Monoclinic Cu6Zn from first principles

The starting structure is that of Cu (Fm-3m), with 1/7 of the Cu replaced by Zn in one ordered arrangement.

Method
GPAW relaxed the cell in PBEsol, with GPAW's PBE PAW data sets, plane waves to 550 eV, Gaussian smearing of 0.1 eV. A copy was also relaxed with the machine-learned potential PET-OMat-S.

Computing times, on virtual CPUs of a shared server
Method | k-points | One run
PBEsol (GPAW) | 14×14×6 | 6.2 min on 8 CPUs
PET-OMat-S | n/a | under 1 s on 1 CPU
One run is the wall time to compute the 7-atom cell from scratch, at fixed geometry with those k-points, plus any analysis of its bands, orbitals and charges, which differs between methods.

The density of states is a broadened average over interpolated bands, and can be 20% or more from the value at the Fermi level itself.

Properties
Method | Formation energy (eV/atom) | Volume per atom (Å³) | Bulk modulus (GPa) | Density of states at E_F (states/eV per atom)
PBEsol | −0.035 | 11.71 | n/a | 0.29
PET-OMat-S | −0.031 | 12.11 | 133 | n/a

It has no band gap in PBEsol, and the states at the Fermi level are mainly Cu d and Cu p.

Stability
At 0 K, PET-OMat-S finds no imaginary vibration in a supercell of 28 atoms.

Structure
The crystal is monoclinic (C2/m). Its primitive cell in POSCAR format:
Cu6Zn
1.0
0 -2.5507 0
-5.5441 1.2753 -0.006
2.3281 0 -5.7917
Cu Zn
6 1
Direct
0.3562 0.7125 0.07
0.9285 0.857 0.7884
0.0715 0.143 0.2116
0.6438 0.2875 0.93
0.2158 0.4315 0.6435
0.7842 0.5685 0.3565
0.5 0 0.5